Relaxed structures: K2AgSb

In K2AgSb, a fraction x of the K atoms was replaced by Cs. Every composition used one cell of 8 atoms with 4 of these sites, and the atoms and the lattice relaxed.

K2AgSb (Cmcm), relaxed in GAM (VASP):
{"group": "Cmcm", "cell": {"a": 10.726, "b": 8.591, "c": 6.473}, "sites": [["Ag", "4b", 0, 0.5, 0], ["K", "8g", 0.1728, 0.1484, 0.25], ["Sb", "4c", 0, 0.2343, 0.75]]}

K2AgSb (Cmcm), relaxed in LAK (VASP):
{"group": "Cmcm", "cell": {"a": 10.518, "b": 8.442, "c": 6.399}, "sites": [["Ag", "4b", 0, 0.5, 0], ["K", "8g", 0.1719, 0.1474, 0.25], ["Sb", "4c", 0, 0.2327, 0.75]]}

K2AgSb (Cmcm), relaxed in LDA (CP2K):
{"group": "Cmcm", "cell": {"a": 10.193, "b": 8.071, "c": 6.077}, "sites": [["Ag", "4b", 0, 0.5, 0], ["K", "8g", 0.1733, 0.1512, 0.25], ["Sb", "4c", 0, 0.2279, 0.75]]}

CsK3Ag2Sb2 (Pm), relaxed in PBEsol (our DFT code):
{"group": "Pm", "cell": {"a": 6.506, "b": 6.29, "c": 7.087, "beta": 104.85}, "sites": [["Ag", "2c", 0.5045, 0.248, 0.5018], ["Cs", "1b", 0.9557, 0.5, 0.3244], ["K", "1a", 0.0363, 0, 0.6701], ["K", "1a", 0.6862, 0, 0.0009], ["K", "1b", 0.3118, 0.5, 0.9956], ["Sb", "1a", 0.2558, 0, 0.2306], ["Sb", "1b", 0.7452, 0.5, 0.7749]]}

CsK3Ag2Sb2 (Pm), relaxed in r2SCAN (our DFT code):
{"group": "Pm", "cell": {"a": 6.52, "b": 6.37, "c": 7.26, "beta": 104.6}, "sites": [["Ag", "2c", 0.5041, 0.2465, 0.5038], ["Cs", "1b", 0.9499, 0.5, 0.323], ["K", "1a", 0.0399, 0, 0.6684], ["K", "1a", 0.6922, 0, 0.9984], ["K", "1b", 0.3069, 0.5, 0.9975], ["Sb", "1a", 0.2628, 0, 0.2314], ["Sb", "1b", 0.74, 0.5, 0.7736]]}

CsKAgSb (Ama2), relaxed in GAM (VASP):
{"group": "Ama2", "cell": {"a": 6.929, "b": 8.697, "c": 11.391}, "sites": [["Ag", "4a", 0, 0, 0.4923], ["Cs", "4b", 0.25, 0.1544, 0.1704], ["K", "4b", 0.25, 0.1537, 0.8316], ["Sb", "4b", 0.25, 0.2515, 0.5057]]}

CsKAgSb (Ama2), relaxed in LAK (VASP):
{"group": "Ama2", "cell": {"a": 6.732, "b": 8.636, "c": 11.192}, "sites": [["Ag", "4a", 0, 0, 0.4915], ["Cs", "4b", 0.25, 0.1505, 0.1701], ["K", "4b", 0.25, 0.1523, 0.8336], ["Sb", "4b", 0.25, 0.2534, 0.5048]]}

CsKAgSb (Ama2), relaxed in LDA (CP2K):
{"group": "Ama2", "cell": {"a": 6.406, "b": 8.188, "c": 10.816}, "sites": [["Ag", "4a", 0, 0, 0.4902], ["Cs", "4b", 0.25, 0.156, 0.1718], ["K", "4b", 0.25, 0.1571, 0.8333], ["Sb", "4b", 0.25, 0.2595, 0.5047]]}

Cs2AgSb (Cmcm), relaxed in PBEsol (our DFT code):
{"group": "Cmcm", "cell": {"a": 11.475, "b": 8.37, "c": 6.685}, "sites": [["Ag", "4b", 0, 0.5, 0], ["Cs", "8g", 0.1686, 0.1557, 0.25], ["Sb", "4c", 0, 0.251, 0.75]]}

Cs2AgSb (Cmcm), relaxed in r2SCAN (our DFT code):
{"group": "Cmcm", "cell": {"a": 11.671, "b": 8.494, "c": 6.862}, "sites": [["Ag", "4b", 0, 0.5, 0], ["Cs", "8g", 0.1678, 0.1564, 0.25], ["Sb", "4c", 0, 0.255, 0.75]]}

Cs2AgSb (Cmcm), relaxed in GAM (VASP):
{"group": "Cmcm", "cell": {"a": 11.958, "b": 8.772, "c": 7.257}, "sites": [["Ag", "4b", 0, 0.5, 0], ["Cs", "8g", 0.1677, 0.1574, 0.25], ["Sb", "4c", 0, 0.2576, 0.75]]}

Cs2AgSb (Cmcm), relaxed in LAK (VASP):
{"group": "Cmcm", "cell": {"a": 11.745, "b": 8.697, "c": 7.005}, "sites": [["Ag", "4b", 0, 0.5, 0], ["Cs", "8g", 0.1678, 0.1537, 0.25], ["Sb", "4c", 0, 0.2541, 0.75]]}

Cs2AgSb (Cmcm), relaxed in LDA (CP2K):
{"group": "Cmcm", "cell": {"a": 11.305, "b": 8.222, "c": 6.629}, "sites": [["Ag", "4b", 0, 0.5, 0], ["Cs", "8g", 0.1692, 0.1593, 0.25], ["Sb", "4c", 0, 0.2463, 0.75]]}
